Relaxed structures: NiSi

The outermost plane of Si on both faces of a (001) film of NiSi was replaced by Al or Ge. The film has 12 atoms in its cell. They relaxed, at the in-plane lattice that an earlier step gave it.

A (001) film of NiSi, about 8 Å thick, relaxed in LDA (CP2K):
12
Lattice="5.1897 0 0 0 3.3505 0 0 0 20.5016" pbc="T T F"
Si 4.184 2.513 7.015
Ni 2.715 0.838 7.332
Ni 0.063 0.838 7.951
Si 1.636 2.513 8.379
Si 3.544 0.838 9.446
Ni 5.133 2.513 9.897
Ni 2.538 2.513 10.605
Si 0.95 0.838 11.056
Si 4.231 2.513 12.123
Ni 2.658 0.838 12.55
Ni 0.12 0.838 13.17
Si 1.589 2.513 13.486

A (001) film of NiSi, about 8 Å thick, with Al for the outermost Si, relaxed in LDA (CP2K):
12
Lattice="5.1897 0 0 0 3.3505 0 0 0 20.1275" pbc="T T F"
Al 4.227 2.513 6.719
Ni 2.63 0.838 7.132
Ni 0.12 0.838 7.842
Si 1.618 2.513 8.175
Si 3.543 0.838 9.209
Ni 5.137 2.513 9.762
Ni 2.542 2.513 10.365
Si 0.948 0.838 10.918
Si 4.212 2.513 11.952
Ni 2.715 0.838 12.286
Ni 0.036 0.838 12.995
Al 1.633 2.513 13.408

A (001) film of NiSi, about 8 Å thick, with Ge for the outermost Si, relaxed in LDA (CP2K):
12
Lattice="5.1897 0 0 0 3.3505 0 0 0 20.1275" pbc="T T F"
Ge 4.236 2.513 6.484
Ni 2.674 0.838 7.161
Ni 0.055 0.838 7.75
Si 1.613 2.513 8.182
Si 3.555 0.838 9.217
Ni 5.142 2.513 9.737
Ni 2.547 2.513 10.391
Si 0.96 0.838 10.911
Si 4.207 2.513 11.946
Ni 2.649 0.838 12.377
Ni 0.079 0.838 12.966
Ge 1.641 2.513 13.643
